Relaxed structures: Co2MnGa

In Co2MnGa, every Ga atom was replaced by Ti, Ge or Sb. Each began in the structure of Co2MnGa, and the atoms and the lattice relaxed within its symmetry.

Co2MnTi (Fm-3m), held on the lattice of Co2MnGa, spin-polarized, relaxed in PBE (VASP):
{"group": "Fm-3m", "cell": {"a": 5.716}, "sites": [["Co", "8c", 0.25, 0.25, 0.25], ["Mn", "4b", 0, 0, 0.5], ["Ti", "4a", 0, 0, 0]]}
